Relaxed structures: MgLaNi2As2

In MgLaNi2As2, every As atom was replaced by Sb or Bi. Each began in the structure of MgLaNi2As2, and the atoms and the lattice relaxed within its symmetry.

MgLaNi2As2 (P-3m1), relaxed in LDA (VASP):
{"group": "P-3m1", "cell": {"a": 4.073, "c": 6.886}, "sites": [["As", "2d", "1/3", "2/3", 0.7192], ["La", "1a", 0, 0, 0], ["Mg", "1b", 0, 0, 0.5], ["Ni", "2d", "1/3", "2/3", 0.3348]]}

MgLaNi2As2 (P-3m1), relaxed in TM (VASP):
{"group": "P-3m1", "cell": {"a": 4.119, "c": 6.89}, "sites": [["As", "2d", "1/3", "2/3", 0.7172], ["La", "1a", 0, 0, 0], ["Mg", "1b", 0, 0, 0.5], ["Ni", "2d", "1/3", "2/3", 0.3381]]}

MgLaNi2Sb2 (P-3m1), relaxed in LDA (VASP):
{"group": "P-3m1", "cell": {"a": 4.309, "c": 7.165}, "sites": [["La", "1a", 0, 0, 0], ["Mg", "1b", 0, 0, 0.5], ["Ni", "2d", "1/3", "2/3", 0.3457], ["Sb", "2d", "1/3", "2/3", 0.7225]]}

MgLaNi2Sb2 (P-3m1), relaxed in HSE06 (our DFT code):
{"group": "P-3m1", "cell": {"a": 4.371, "c": 7.263}, "sites": [["La", "1a", 0, 0, 0], ["Mg", "1b", 0, 0, 0.5], ["Ni", "2d", "1/3", "2/3", 0.3441], ["Sb", "2d", "1/3", "2/3", 0.7196]]}

MgLaNi2Bi2 (P-3m1), relaxed in LDA (VASP):
{"group": "P-3m1", "cell": {"a": 4.415, "c": 7.288}, "sites": [["Bi", "2d", "1/3", "2/3", 0.7299], ["La", "1a", 0, 0, 0], ["Mg", "1b", 0, 0, 0.5], ["Ni", "2d", "1/3", "2/3", 0.3518]]}

MgLaNi2Bi2 (P-3m1), relaxed in TM (VASP):
{"group": "P-3m1", "cell": {"a": 4.467, "c": 7.292}, "sites": [["Bi", "2d", "1/3", "2/3", 0.7277], ["La", "1a", 0, 0, 0], ["Mg", "1b", 0, 0, 0.5], ["Ni", "2d", "1/3", "2/3", 0.3487]]}

MgLaNi2Bi2 (P-3m1), relaxed in HSE06 (our DFT code):
{"group": "P-3m1", "cell": {"a": 4.484, "c": 7.357}, "sites": [["Bi", "2d", "1/3", "2/3", 0.7255], ["La", "1a", 0, 0, 0], ["Mg", "1b", 0, 0, 0.5], ["Ni", "2d", "1/3", "2/3", 0.3447]]}

MgLaNi2Sb2 (P-3m1), held on the lattice of MgLaNi2As2, relaxed in r2SCAN (our DFT code):
{"group": "P-3m1", "cell": {"a": 4.125, "c": 7.054}, "sites": [["La", "1a", 0, 0, 0], ["Mg", "1b", 0, 0, 0.5], ["Ni", "2d", "1/3", "2/3", 0.356], ["Sb", "2d", "1/3", "2/3", 0.727]]}

MgLaNi2Sb2 (P-3m1), held on the lattice of MgLaNi2As2, relaxed in LDA (VASP):
{"group": "P-3m1", "cell": {"a": 4.074, "c": 6.885}, "sites": [["La", "1a", 0, 0, 0], ["Mg", "1b", 0, 0, 0.5], ["Ni", "2d", "1/3", "2/3", 0.3537], ["Sb", "2d", "1/3", "2/3", 0.7297]]}

MgLaNi2Sb2 (P-3m1), held on the lattice of MgLaNi2As2, relaxed in TM (VASP):
{"group": "P-3m1", "cell": {"a": 4.119, "c": 6.889}, "sites": [["La", "1a", 0, 0, 0], ["Mg", "1b", 0, 0, 0.5], ["Ni", "2d", "1/3", "2/3", 0.3498], ["Sb", "2d", "1/3", "2/3", 0.7274]]}

MgLaNi2Sb2 (P-3m1), held on the lattice of MgLaNi2As2, relaxed in HSE06 (our DFT code):
{"group": "P-3m1", "cell": {"a": 4.142, "c": 6.936}, "sites": [["La", "1a", 0, 0, 0], ["Mg", "1b", 0, 0, 0.5], ["Ni", "2d", "1/3", "2/3", 0.345], ["Sb", "2d", "1/3", "2/3", 0.7244]]}
